Relaxed structures: Hf3S2Se3Te

In Hf3S2Se3Te, a fraction x of the Hf atoms was replaced by V. Every composition used one cell of 9 atoms with 3 of these sites, and the atoms and the lattice relaxed.

Hf3S2Se3Te (Cm), relaxed in optPBE-vdW (VASP):
{"group": "Cm", "cell": {"a": 19.087, "b": 3.679, "c": 7.073, "beta": 107.7}, "sites": [["Hf", "2a", 0.0519, 0.5, 0.9701], ["Hf", "2a", 0.2233, 0, 0.9926], ["Hf", "2a", 0.3873, 0.5, 0.9974], ["S", "2a", 0.0878, 0, 0.7675], ["S", "2a", 0.2513, 0.5, 0.7711], ["Se", "2a", 0.3072, 0.5, 0.2519], ["Se", "2a", 0.4134, 0, 0.7377], ["Se", "2a", 0.4707, 0, 0.2384], ["Te", "2a", 0.1407, 0, 0.2765]]}

Hf3S2Se3Te (Cm), relaxed in HSE06+D3(BJ) (our DFT code):
{"group": "Cm", "cell": {"a": 18.741, "b": 3.616, "c": 6.636, "beta": 108.52}, "sites": [["Hf", "2a", 0.112, 0, 0.9993], ["Hf", "2a", 0.2772, 0.5, 0.0116], ["Hf", "2a", 0.448, 0, 0.028], ["S", "2a", 0.2493, 0, 0.2448], ["S", "2a", 0.4147, 0.5, 0.2481], ["Se", "2a", 0.0266, 0.5, 0.7442], ["Se", "2a", 0.0886, 0.5, 0.2736], ["Se", "2a", 0.1925, 0, 0.7367], ["Te", "2a", 0.3574, 0.5, 0.7108]]}

Hf2VS2Se3Te (Cm), spin-polarized, relaxed in rVV10 (our DFT code):
{"group": "Cm", "cell": {"a": 18.784, "b": 3.536, "c": 6.86, "beta": 108.02}, "sites": [["Hf", "2a", 0.1173, 0, 0.013], ["Hf", "2a", 0.4464, 0, 0.0336], ["S", "2a", 0.255, 0, 0.2223], ["S", "2a", 0.407, 0.5, 0.2362], ["Se", "2a", 0.0284, 0.5, 0.7572], ["Se", "2a", 0.0873, 0.5, 0.2817], ["Se", "2a", 0.1975, 0, 0.7466], ["Te", "2a", 0.3511, 0.5, 0.7052], ["V", "2a", 0.2763, 0.5, 0.0012]]}

Hf2VS2Se3Te (Cm), spin-polarized, relaxed in optPBE-vdW (VASP):
{"group": "Cm", "cell": {"a": 18.708, "b": 3.524, "c": 7.037, "beta": 107.45}, "sites": [["Hf", "2a", 0.1176, 0, 0.0166], ["Hf", "2a", 0.4461, 0, 0.0298], ["S", "2a", 0.2546, 0, 0.2165], ["S", "2a", 0.4063, 0.5, 0.2267], ["Se", "2a", 0.0301, 0.5, 0.7662], ["Se", "2a", 0.0859, 0.5, 0.2742], ["Se", "2a", 0.1979, 0, 0.7552], ["Te", "2a", 0.3517, 0.5, 0.7121], ["V", "2a", 0.2762, 0.5, 0.9997]]}

Hf2VS2Se3Te (Cm), spin-polarized, relaxed in HSE06+D3(BJ) (our DFT code):
{"group": "Cm", "cell": {"a": 18.384, "b": 3.472, "c": 6.521, "beta": 108.82}, "sites": [["Hf", "2a", 0.0545, 0.5, 0.968], ["Hf", "2a", 0.3834, 0.5, 0.987], ["S", "2a", 0.09, 0, 0.7515], ["S", "2a", 0.2438, 0.5, 0.7685], ["Se", "2a", 0.3037, 0.5, 0.2597], ["Se", "2a", 0.411, 0, 0.71], ["Se", "2a", 0.4737, 0, 0.2516], ["Te", "2a", 0.1509, 0, 0.3064], ["V", "2a", 0.2227, 0, 0.0005]]}

HfV2S2Se3Te (Cm), spin-polarized, relaxed in rVV10 (our DFT code):
{"group": "Cm", "cell": {"a": 18.075, "b": 3.5, "c": 6.692, "beta": 107.53}, "sites": [["Hf", "2a", 0.3872, 0.5, 0.9781], ["S", "2a", 0.0878, 0, 0.7834], ["S", "2a", 0.2433, 0.5, 0.7676], ["Se", "2a", 0.3016, 0.5, 0.252], ["Se", "2a", 0.4196, 0, 0.715], ["Se", "2a", 0.4761, 0, 0.2477], ["Te", "2a", 0.1421, 0, 0.2844], ["V", "2a", 0.0563, 0.5, 0.9818], ["V", "2a", 0.2196, 0, 0.9929]]}

HfV2S2Se3Te (Cm), spin-polarized, relaxed in optPBE-vdW (VASP):
{"group": "Cm", "cell": {"a": 17.999, "b": 3.488, "c": 6.854, "beta": 107.09}, "sites": [["Hf", "2a", 0.3871, 0.5, 0.9777], ["S", "2a", 0.0884, 0, 0.7903], ["S", "2a", 0.2439, 0.5, 0.7733], ["Se", "2a", 0.301, 0.5, 0.2451], ["Se", "2a", 0.4205, 0, 0.7231], ["Se", "2a", 0.4751, 0, 0.2406], ["Te", "2a", 0.1415, 0, 0.2766], ["V", "2a", 0.0563, 0.5, 0.9831], ["V", "2a", 0.2199, 0, 0.9932]]}

HfV2S2Se3Te (Cm), spin-polarized, relaxed in HSE06+D3(BJ) (our DFT code):
{"group": "Cm", "cell": {"a": 17.713, "b": 3.401, "c": 6.331, "beta": 108.75}, "sites": [["Hf", "2a", 0.388, 0.5, 0.9796], ["S", "2a", 0.0855, 0, 0.7701], ["S", "2a", 0.2419, 0.5, 0.7558], ["Se", "2a", 0.3024, 0.5, 0.2558], ["Se", "2a", 0.4168, 0, 0.7033], ["Se", "2a", 0.4788, 0, 0.2615], ["Te", "2a", 0.1454, 0, 0.2992], ["V", "2a", 0.0558, 0.5, 0.9857], ["V", "2a", 0.219, 0, 0.992]]}

V3S2Se3Te (Cm), spin-polarized, relaxed in optPBE-vdW (VASP):
{"group": "Cm", "cell": {"a": 17.401, "b": 3.354, "c": 6.782, "beta": 105.84}, "sites": [["S", "2a", 0.2477, 0, 0.2276], ["S", "2a", 0.4106, 0.5, 0.2177], ["Se", "2a", 0.0329, 0.5, 0.7704], ["Se", "2a", 0.0835, 0.5, 0.2605], ["Se", "2a", 0.1945, 0, 0.7577], ["Te", "2a", 0.3592, 0.5, 0.7203], ["V", "2a", 0.1148, 0, 0.0169], ["V", "2a", 0.2767, 0.5, 0.0098], ["V", "2a", 0.4464, 0, 0.0162]]}

V3S2Se3Te (Cm), spin-polarized, relaxed in HSE06+D3(BJ) (our DFT code):
{"group": "Cm", "cell": {"a": 16.86, "b": 3.254, "c": 6.404, "beta": 106.75}, "sites": [["S", "2a", 0.0865, 0, 0.7652], ["S", "2a", 0.2509, 0.5, 0.759], ["Se", "2a", 0.3067, 0.5, 0.2524], ["Se", "2a", 0.4143, 0, 0.7299], ["Se", "2a", 0.4697, 0, 0.2443], ["Te", "2a", 0.143, 0, 0.2901], ["V", "2a", 0.0538, 0.5, 0.9856], ["V", "2a", 0.2228, 0, 0.9891], ["V", "2a", 0.386, 0.5, 0.9874]]}
